Relaxed structures: GaAl2Sb3

One point defect at a time was put into GaAl2Sb3: Sb-on-Ga antisite; Sb vacancy (next to 4 Al); Sb vacancy (next to 3 Al and 1 Ga). The perfect cell has 24 atoms. Its lattice was held, and the atoms relaxed.

A neutral Sb-on-Ga antisite in GaAl2Sb3 (P3m1), 24-atom cell, relaxed in PBE (VASP):
{"group": "P3m1", "cell": {"a": 8.812, "c": 10.766}, "sites": [["Al", "1b", "1/3", "2/3", 0.9974], ["Al", "1c", "2/3", "1/3", 0.3401], ["Al", "3d", 0.1693, 0.3386, 0.3296], ["Al", "3d", 0.3374, 0.1687, 0.0051], ["Ga", "3d", 0.0061, 0.503, 0.6639], ["Sb", "1a", 0, 0, 0.395], ["Sb", "1a", 0, 0, 0.6688], ["Sb", "1b", "1/3", "2/3", 0.7492], ["Sb", "1c", "2/3", "1/3", 0.0928], ["Sb", "3d", 0.0013, 0.5007, 0.4163], ["Sb", "3d", 0.1675, 0.3349, 0.0804], ["Sb", "3d", 0.3631, 0.1815, 0.757]]}

A neutral Sb vacancy (next to 4 Al) in GaAl2Sb3 (P3m1), 24-atom cell, relaxed in PBE (VASP):
23
Lattice="0 4.4058 -7.6311 0 4.4058 7.6311 10.7664 0 0" pbc="T T T"
Sb 0.904 4.462 -5.155
Al 3.607 4.366 -4.96
Sb 8.054 2.206 -3.803
Sb 7.94 6.586 -3.786
Al 10.681 6.57 -3.776
Ga 7.042 4.352 -2.496
Sb 4.295 4.128 -2.366
Al 3.607 6.494 -1.276
Sb 0.904 6.71 -1.261
Al 2.989 1.922 -1.092
Al 0.481 0.439 -0.236
Sb 8.368 0.123 -0.054
Sb 8.054 4.411 0.016
Al 10.73 4.6 0.093
Ga 7.153 2.165 1.244
Ga 7.282 6.73 1.219
Sb 4.42 2.123 1.273
Sb 4.509 6.619 1.283
Sb 0.941 4.361 2.586
Al 3.691 4.374 2.579
Al 10.73 6.64 3.627
Sb 4.42 4.38 5.181
Ga 7.153 4.426 5.159
